Relaxed structures: Hf4AlC3

The amount of N in Hf4AlC3 was varied, by putting it in place of one C atom (site 1 of 2) in cells of 64 and 16 atoms. In each cell the atoms and the lattice relaxed.

Hf4AlC3 (P63/mmc), relaxed in SCAN (VASP):
{"group": "P6_3/mmc", "cell": {"a": 3.266, "c": 24.803}, "sites": [["Al", "2c", "1/3", "2/3", 0.25], ["C", "2a", 0, 0, 0], ["C", "4f", "1/3", "2/3", 0.6095], ["Hf", "4e", 0, 0, 0.1559], ["Hf", "4f", "1/3", "2/3", 0.0518]]}

Hf4AlC3 (P63/mmc), relaxed in HSE06 (our DFT code):
{"group": "P6_3/mmc", "cell": {"a": 3.29, "c": 24.927}, "sites": [["Al", "2c", "1/3", "2/3", 0.25], ["C", "2a", 0, 0, 0], ["C", "4f", "1/3", "2/3", 0.6096], ["Hf", "4e", 0, 0, 0.1561], ["Hf", "4f", "1/3", "2/3", 0.0518]]}

Hf4AlC3 (P63/mmc), relaxed in rev-vdW-DF2 (CP2K):
{"group": "P6_3/mmc", "cell": {"a": 3.283, "c": 24.892}, "sites": [["Al", "2c", "1/3", "2/3", 0.25], ["C", "2a", 0, 0, 0], ["C", "4f", "1/3", "2/3", 0.6095], ["Hf", "4e", 0, 0, 0.1561], ["Hf", "4f", "1/3", "2/3", 0.0519]]}

N substituting for C (site 1 of 2) in Hf4AlC3 (P63/mmc), 4.17% N, relaxed in r2SCAN (our DFT code):
{"group": "P-3m1", "cell": {"a": 6.568, "c": 24.879}, "sites": [["Al", "2d", "1/3", "2/3", 0.7505], ["Al", "6i", 0.1673, 0.3345, 0.2496], ["C", "1b", 0, 0, 0.5], ["C", "2d", "1/3", "2/3", 0.1088], ["C", "2d", "1/3", "2/3", 0.3902], ["C", "3e", 0, 0.5, 0], ["C", "3f", 0, 0.5, 0.5], ["C", "6i", 0.1661, 0.3322, 0.891], ["C", "6i", 0.1666, 0.3333, 0.6099], ["Hf", "2c", 0, 0, 0.1563], ["Hf", "2c", 0, 0, 0.3433], ["Hf", "2d", "1/3", "2/3", 0.552], ["Hf", "2d", "1/3", "2/3", 0.9481], ["Hf", "6i", 0, 0.5, 0.3434], ["Hf", "6i", 0.0003, 0.5001, 0.156], ["Hf", "6i", 0.1667, 0.3333, 0.448], ["Hf", "6i", 0.1669, 0.3339, 0.0519], ["N", "1a", 0, 0, 0]]}

N substituting for C (site 1 of 2) in Hf4AlC3 (P63/mmc), 4.17% N, relaxed in PBEsol (our DFT code):
{"group": "P-3m1", "cell": {"a": 6.528, "c": 24.736}, "sites": [["Al", "2d", "1/3", "2/3", 0.7505], ["Al", "6i", 0.1671, 0.3342, 0.2496], ["C", "1b", 0, 0, 0.5], ["C", "2d", "1/3", "2/3", 0.1086], ["C", "2d", "1/3", "2/3", 0.3904], ["C", "3e", 0, 0.5, 0], ["C", "3f", 0, 0.5, 0.5], ["C", "6i", 0.1662, 0.3324, 0.8912], ["C", "6i", 0.1666, 0.3333, 0.6096], ["Hf", "2c", 0, 0, 0.156], ["Hf", "2c", 0, 0, 0.3437], ["Hf", "2d", "1/3", "2/3", 0.5519], ["Hf", "2d", "1/3", "2/3", 0.9482], ["Hf", "6i", 0, 0.5, 0.3437], ["Hf", "6i", 0.0004, 0.5002, 0.1556], ["Hf", "6i", 0.1667, 0.3333, 0.4481], ["Hf", "6i", 0.1667, 0.3334, 0.0518], ["N", "1a", 0, 0, 0]]}

N substituting for C (site 1 of 2) in Hf4AlC3 (P63/mmc), 16.7% N, relaxed in r2SCAN (our DFT code):
16
Lattice="3.269 0 0 -1.6345 2.831 0 0 0 24.894" pbc="T T T"
N 0 0 0
Hf 0 1.887 1.346
C 1.635 0.944 2.65
Hf 0 0 3.9
Al 0 1.887 6.201
Hf 0 0 8.542
C 1.635 0.944 9.708
Hf 0 1.887 11.15
C 0 0 12.447
Hf 1.635 0.944 13.744
C 0 1.887 15.186
Hf 0 0 16.352
Al 1.635 0.944 18.693
Hf 0 0 20.994
C 0 1.887 22.244
Hf 1.635 0.944 23.548

N substituting for C (site 1 of 2) in Hf4AlC3 (P63/mmc), 16.7% N, relaxed in PBEsol (our DFT code):
16
Lattice="3.2496 0 0 -1.6248 2.8142 0 0 0 24.7534" pbc="T T T"
N 0 0 0
Hf 0 1.876 1.327
C 1.625 0.938 2.638
Hf 0 0 3.868
Al 0 1.876 6.167
Hf 0 0 8.502
C 1.625 0.938 9.661
Hf 0 1.876 11.089
C 0 0 12.377
Hf 1.625 0.938 13.664
C 0 1.876 15.093
Hf 0 0 16.252
Al 1.625 0.938 18.587
Hf 0 0 20.886
C 0 1.876 22.115
Hf 1.625 0.938 23.426

N substituting for C (site 1 of 2) in Hf4AlC3 (P63/mmc), 16.7% N, relaxed in SCAN (VASP):
16
Lattice="3.2485 0 0 -1.6242 2.8133 0 0 0 24.7673" pbc="T T T"
N 0 0 0
Hf 0 1.876 1.337
C 1.624 0.938 2.63
Hf 0 0 3.869
Al 0 1.876 6.167
Hf 0 0 8.506
C 1.624 0.938 9.661
Hf 0 1.876 11.097
C 0 0 12.384
Hf 1.624 0.938 13.67
C 0 1.876 15.106
Hf 0 0 16.261
Al 1.624 0.938 18.601
Hf 0 0 20.898
C 0 1.876 22.137
Hf 1.624 0.938 23.431

N substituting for C (site 1 of 2) in Hf4AlC3 (P63/mmc), 16.7% N, relaxed in HSE06 (our DFT code):
16
Lattice="3.2715 0 0 -1.6357 2.8332 0 0 0 24.8956" pbc="T T T"
N 0 0 0
Hf 0 1.889 1.345
C 1.636 0.944 2.648
Hf 0 0 3.897
Al 0 1.889 6.199
Hf 0 0 8.549
C 1.636 0.944 9.709
Hf 0 1.889 11.154
C 0 0 12.448
Hf 1.636 0.944 13.741
C 0 1.889 15.187
Hf 0 0 16.347
Al 1.636 0.944 18.696
Hf 0 0 20.999
C 0 1.889 22.247
Hf 1.636 0.944 23.551

N substituting for C (site 1 of 2) in Hf4AlC3 (P63/mmc), 16.7% N, relaxed in rev-vdW-DF2 (CP2K):
16
Lattice="3.2653 0 0 -1.6327 2.8278 0 0 0 24.8699" pbc="T T T"
N 0 0 0
Hf 0 1.885 1.333
C 1.633 0.943 2.642
Hf 0 0 3.883
Al 0 1.885 6.193
Hf 0 0 8.539
C 1.633 0.943 9.703
Hf 0 1.885 11.141
C 0 0 12.435
Hf 1.633 0.943 13.729
C 0 1.885 15.167
Hf 0 0 16.331
Al 1.633 0.943 18.677
Hf 0 0 20.987
C 0 1.885 22.228
Hf 1.633 0.943 23.537
